Relaxed structures: SrLaAuSTe2

One point defect at a time was put into SrLaAuSTe2: S vacancy; Au vacancy; La-on-Au antisite. The perfect cell has 36 atoms. Its lattice was held, and the atoms relaxed.

SrLaAuSTe2 (Cmcm), relaxed in r2SCAN:
{"group": "Cmcm", "cell": {"a": 4.415, "b": 14.66, "c": 10.916}, "sites": [["Au", "4c", 0, 0.4772, 0.75], ["La", "4a", 0, 0, 0], ["S", "4c", 0, 0.0763, 0.75], ["Sr", "4c", 0, 0.2773, 0.25], ["Te", "8f", 0, 0.3471, 0.5665]]}

SrLaAuSTe2 (Cmcm), relaxed in PBEsol:
{"group": "Cmcm", "cell": {"a": 4.328, "b": 14.397, "c": 10.75}, "sites": [["Au", "4c", 0, 0.4784, 0.75], ["La", "4a", 0, 0, 0], ["S", "4c", 0, 0.0757, 0.75], ["Sr", "4c", 0, 0.2776, 0.25], ["Te", "8f", 0, 0.3445, 0.5669]]}

SrLaAuSTe2 (Cmcm), relaxed in r2SCAN+D3(BJ)-ATM:
{"group": "Cmcm", "cell": {"a": 4.388, "b": 14.569, "c": 10.861}, "sites": [["Au", "4c", 0, 0.4772, 0.75], ["La", "4a", 0, 0, 0], ["S", "4c", 0, 0.0769, 0.75], ["Sr", "4c", 0, 0.2768, 0.25], ["Te", "8f", 0, 0.3462, 0.5663]]}

A neutral S vacancy in SrLaAuSTe2 (Cmcm), 36-atom cell, relaxed in r2SCAN:
{"group": "Amm2", "cell": {"a": 10.916, "b": 13.244, "c": 14.66}, "sites": [["Au", "2a", 0, 0, 0.8574], ["Au", "2b", 0.5, 0, 0.8086], ["Au", "4d", 0, 0.2074, 0.371], ["Au", "4e", 0.5, 0.1007, 0.3137], ["La", "4c", 0.2289, 0, 0.3243], ["La", "8f", 0.2568, 0.1637, 0.8338], ["S", "2a", 0, 0, 0.2404], ["S", "4d", 0, 0.1625, 0.7538], ["S", "4e", 0.5, 0.1596, 0.9131], ["Sr", "2a", 0, 0, 0.6104], ["Sr", "2b", 0.5, 0, 0.0595], ["Sr", "4d", 0, 0.168, 0.1074], ["Sr", "4e", 0.5, 0.1746, 0.5542], ["Te", "4c", 0.1838, 0, 0.9867], ["Te", "4c", 0.3195, 0, 0.6762], ["Te", "8f", 0.188, 0.1628, 0.4853], ["Te", "8f", 0.3191, 0.1698, 0.1844]]}

A neutral S vacancy in SrLaAuSTe2 (Cmcm), 36-atom cell, relaxed in PBEsol:
{"group": "Amm2", "cell": {"a": 10.75, "b": 12.983, "c": 14.397}, "sites": [["Au", "2a", 0, 0, 0.8554], ["Au", "2b", 0.5, 0, 0.8105], ["Au", "4d", 0, 0.1784, 0.3577], ["Au", "4e", 0.5, 0.1044, 0.3148], ["La", "4c", 0.2355, 0, 0.3298], ["La", "8f", 0.2536, 0.1648, 0.8337], ["S", "2a", 0, 0, 0.2515], ["S", "4d", 0, 0.165, 0.7564], ["S", "4e", 0.5, 0.1625, 0.9103], ["Sr", "2a", 0, 0, 0.6112], ["Sr", "2b", 0.5, 0, 0.0571], ["Sr", "4d", 0, 0.1675, 0.1097], ["Sr", "4e", 0.5, 0.1728, 0.5533], ["Te", "4c", 0.1825, 0, 0.9896], ["Te", "4c", 0.3193, 0, 0.6745], ["Te", "8f", 0.1853, 0.1655, 0.488], ["Te", "8f", 0.3193, 0.1687, 0.1816]]}

A neutral S vacancy in SrLaAuSTe2 (Cmcm), 36-atom cell, relaxed in r2SCAN+D3(BJ)-ATM:
{"group": "Amm2", "cell": {"a": 10.861, "b": 13.163, "c": 14.569}, "sites": [["Au", "2a", 0, 0, 0.8572], ["Au", "2b", 0.5, 0, 0.8088], ["Au", "4d", 0, 0.2034, 0.3693], ["Au", "4e", 0.5, 0.1015, 0.3155], ["La", "4c", 0.2296, 0, 0.3253], ["La", "8f", 0.2563, 0.164, 0.8336], ["S", "2a", 0, 0, 0.2414], ["S", "4d", 0, 0.1629, 0.7533], ["S", "4e", 0.5, 0.1605, 0.9128], ["Sr", "2a", 0, 0, 0.6097], ["Sr", "2b", 0.5, 0, 0.0595], ["Sr", "4d", 0, 0.168, 0.1073], ["Sr", "4e", 0.5, 0.1735, 0.5539], ["Te", "4c", 0.184, 0, 0.9875], ["Te", "4c", 0.3193, 0, 0.6753], ["Te", "8f", 0.188, 0.1632, 0.4863], ["Te", "8f", 0.3193, 0.1695, 0.1836]]}

A neutral Au vacancy in SrLaAuSTe2 (Cmcm), 36-atom cell, relaxed in r2SCAN:
{"group": "Amm2", "cell": {"a": 10.916, "b": 13.244, "c": 14.66}, "sites": [["Au", "2a", 0, 0, 0.8548], ["Au", "4d", 0, 0.1727, 0.3552], ["Au", "4e", 0.5, 0.1735, 0.309], ["La", "4c", 0.2507, 0, 0.3339], ["La", "8f", 0.2543, 0.1674, 0.8326], ["S", "2a", 0, 0, 0.2581], ["S", "2b", 0.5, 0, 0.4087], ["S", "4d", 0, 0.1667, 0.7572], ["S", "4e", 0.5, 0.175, 0.9133], ["Sr", "2a", 0, 0, 0.6128], ["Sr", "2b", 0.5, 0, 0.0494], ["Sr", "4d", 0, 0.1666, 0.1115], ["Sr", "4e", 0.5, 0.1636, 0.5568], ["Te", "4c", 0.1838, 0, 0.9848], ["Te", "4c", 0.3192, 0, 0.6837], ["Te", "8f", 0.1814, 0.166, 0.4869], ["Te", "8f", 0.3168, 0.1644, 0.179]]}

A neutral Au vacancy in SrLaAuSTe2 (Cmcm), 36-atom cell, relaxed in PBEsol:
{"group": "Amm2", "cell": {"a": 10.75, "b": 12.983, "c": 14.397}, "sites": [["Au", "2a", 0, 0, 0.8545], ["Au", "4d", 0, 0.1687, 0.3547], ["Au", "4e", 0.5, 0.1677, 0.31], ["La", "4c", 0.2503, 0, 0.3334], ["La", "8f", 0.2536, 0.168, 0.8327], ["S", "2a", 0, 0, 0.2584], ["S", "2b", 0.5, 0, 0.408], ["S", "4d", 0, 0.167, 0.7586], ["S", "4e", 0.5, 0.175, 0.9115], ["Sr", "2a", 0, 0, 0.6142], ["Sr", "2b", 0.5, 0, 0.048], ["Sr", "4d", 0, 0.167, 0.1118], ["Sr", "4e", 0.5, 0.1642, 0.5562], ["Te", "4c", 0.184, 0, 0.9874], ["Te", "4c", 0.3186, 0, 0.6817], ["Te", "8f", 0.1817, 0.1655, 0.4899], ["Te", "8f", 0.3169, 0.1645, 0.176]]}

A neutral Au vacancy in SrLaAuSTe2 (Cmcm), 36-atom cell, relaxed in r2SCAN+D3(BJ)-ATM:
{"group": "Amm2", "cell": {"a": 10.861, "b": 13.163, "c": 14.569}, "sites": [["Au", "2a", 0, 0, 0.8547], ["Au", "4d", 0, 0.1711, 0.3552], ["Au", "4e", 0.5, 0.172, 0.3093], ["La", "4c", 0.2505, 0, 0.3338], ["La", "8f", 0.2542, 0.1674, 0.8325], ["S", "2a", 0, 0, 0.2573], ["S", "2b", 0.5, 0, 0.4092], ["S", "4d", 0, 0.1669, 0.7568], ["S", "4e", 0.5, 0.1745, 0.9133], ["Sr", "2a", 0, 0, 0.6125], ["Sr", "2b", 0.5, 0, 0.0495], ["Sr", "4d", 0, 0.1668, 0.1109], ["Sr", "4e", 0.5, 0.164, 0.5573], ["Te", "4c", 0.1838, 0, 0.9857], ["Te", "4c", 0.3194, 0, 0.6833], ["Te", "8f", 0.1817, 0.166, 0.4878], ["Te", "8f", 0.3166, 0.1644, 0.1781]]}

A neutral La-on-Au antisite in SrLaAuSTe2 (Cmcm), 36-atom cell, spin-polarized, relaxed in r2SCAN:
{"group": "Amm2", "cell": {"a": 10.916, "b": 13.244, "c": 14.66}, "sites": [["Au", "2a", 0, 0, 0.8556], ["Au", "4d", 0, 0.1252, 0.3689], ["Au", "4e", 0.5, 0.215, 0.2894], ["La", "2b", 0.5, 0, 0.8336], ["La", "4c", 0.2607, 0, 0.3364], ["La", "8f", 0.2346, 0.1721, 0.8298], ["S", "2a", 0, 0, 0.2468], ["S", "2b", 0.5, 0, 0.4121], ["S", "4d", 0, 0.1609, 0.7483], ["S", "4e", 0.5, 0.1811, 0.9252], ["Sr", "2a", 0, 0, 0.6053], ["Sr", "2b", 0.5, 0, 0.0834], ["Sr", "4d", 0, 0.1687, 0.1068], ["Sr", "4e", 0.5, 0.1577, 0.5604], ["Te", "4c", 0.1901, 0, 0.9807], ["Te", "4c", 0.3075, 0, 0.6777], ["Te", "8f", 0.1841, 0.1681, 0.4867], ["Te", "8f", 0.3108, 0.1641, 0.1774]]}

A neutral La-on-Au antisite in SrLaAuSTe2 (Cmcm), 36-atom cell, spin-polarized, relaxed in PBEsol:
{"group": "Amm2", "cell": {"a": 10.75, "b": 12.983, "c": 14.397}, "sites": [["Au", "2a", 0, 0, 0.8542], ["Au", "4d", 0, 0.1617, 0.3538], ["Au", "4e", 0.5, 0.1676, 0.3056], ["La", "2b", 0.5, 0, 0.834], ["La", "4c", 0.2489, 0, 0.3313], ["La", "8f", 0.2401, 0.1753, 0.8321], ["S", "2a", 0, 0, 0.2529], ["S", "2b", 0.5, 0, 0.4045], ["S", "4d", 0, 0.1691, 0.754], ["S", "4e", 0.5, 0.185, 0.9196], ["Sr", "2a", 0, 0, 0.6097], ["Sr", "2b", 0.5, 0, 0.0853], ["Sr", "4d", 0, 0.1655, 0.106], ["Sr", "4e", 0.5, 0.1588, 0.5596], ["Te", "4c", 0.192, 0, 0.9819], ["Te", "4c", 0.3072, 0, 0.6768], ["Te", "8f", 0.1808, 0.164, 0.489], ["Te", "8f", 0.3132, 0.1679, 0.1744]]}

A neutral La-on-Au antisite in SrLaAuSTe2 (Cmcm), 36-atom cell, spin-polarized, relaxed in r2SCAN+D3(BJ)-ATM:
{"group": "Amm2", "cell": {"a": 10.861, "b": 13.163, "c": 14.569}, "sites": [["Au", "2a", 0, 0, 0.8554], ["Au", "4d", 0, 0.1292, 0.3669], ["Au", "4e", 0.5, 0.2089, 0.2924], ["La", "2b", 0.5, 0, 0.8334], ["La", "4c", 0.2595, 0, 0.3354], ["La", "8f", 0.2355, 0.1724, 0.8302], ["S", "2a", 0, 0, 0.2465], ["S", "2b", 0.5, 0, 0.4109], ["S", "4d", 0, 0.162, 0.7486], ["S", "4e", 0.5, 0.1813, 0.9259], ["Sr", "2a", 0, 0, 0.6052], ["Sr", "2b", 0.5, 0, 0.0827], ["Sr", "4d", 0, 0.1684, 0.1062], ["Sr", "4e", 0.5, 0.1576, 0.5608], ["Te", "4c", 0.1903, 0, 0.9816], ["Te", "4c", 0.307, 0, 0.6771], ["Te", "8f", 0.1841, 0.1676, 0.4875], ["Te", "8f", 0.311, 0.1647, 0.1764]]}
